Tetragonal AuGaS2 from first principles

AuGaS2 was derived from AuAlS2 (P42/m) by replacing Al by Ga.

We optimised the atoms and lattice with plane-wave r2SCAN in VASP, keeping the symmetry. We then ran the hybrid HSE06 (VASP) on the result.

Computing times, on virtual CPUs of a shared Intel Xeon server
Method | k-points | One run
r2SCAN (VASP) | 5×5×5 | 4 min on 1 CPU
r2SCAN+rVV10 (VASP) | 5×5×5 | 5.1 min on 1 CPU
MN15-L (VASP) | 5×5×5 | 26 min on 1 CPU
DD-RSH-CAM (VASP) | 3×3×3 | 5 min on 4 CPUs
HSE06 (VASP) | 3×3×3 | 3.7 min on 4 CPUs
One run is the wall time to compute the 8-atom cell from scratch, at fixed geometry with those k-points, plus any analysis of its bands, orbitals and charges, which differs between methods. One run of DD-RSH-CAM (VASP) leaves out the run for its permittivity.

The formation energy's elemental references include the S8 molecule. A mobility here is the drift mobility that phonons alone allow, with no impurities, defects or alloy disorder; a Hall mobility can be 0.6 to 2 times that. It is from the Boltzmann equation at the r2SCAN geometry, with bands fitted to a separate HSE06 run and spin–orbit coupling added. The phonons and couplings are PBEsol's, as the program for them takes no meta-GGA. The phonons are adjusted to match the speeds of sound and zone-centre vibrations of r2SCAN (VASP), and PBEsol's permittivity is lowered by a rule tuned to measured ones. In tests with r2SCAN the mobility was 0.7 to 1.2 times the highest measured one for the purest crystals (Si, Ge, GaAs and InP). Across 33 crystals this ratio was typically 1.3, as it was with PBEsol, and between 0.8 and 5 in four cases out of five. A change of under about 10% can be numerical. For holes, two kinds of valley lie so close in energy that HSE06's usual error could change the mobility greatly.

data_AuGaS2
_symmetry_space_group_name_H-M 'P42/m'
_symmetry_Int_Tables_number 84
_cell_length_a 6.097
_cell_length_b 6.097
_cell_length_c 6.144
_cell_angle_alpha 90
_cell_angle_beta 90
_cell_angle_gamma 90
loop_
_atom_site_label
_atom_site_fract_x
_atom_site_fract_y
_atom_site_fract_z
Ga1 0 0 0.25
S1 0.2134 0.1884 0
Au1 0 0.5 0

At 0 K, r2SCAN finds no imaginary vibration at the zone centre.

Property | r2SCAN | HSE06
Band gap (eV) | 3.11 | 3.90
Formation energy (eV/atom) | −0.520 | n/a
Volume per atom (Å³) | 28.55 | n/a
Electron mobility at 300 K (mean over directions), in cm²/(V s) | 12.3 | n/a

In r2SCAN the gap is indirect; the valence edge is mainly Au d and S p; the conduction edge is mainly Ga s and S p. PBEsol+D3(BJ) in the program GPAW disagrees on the volume per atom, giving 23.68 Å³. The machine-learned potential MACE-MPA-0 disagrees on the volume per atom, giving 30.81 Å³.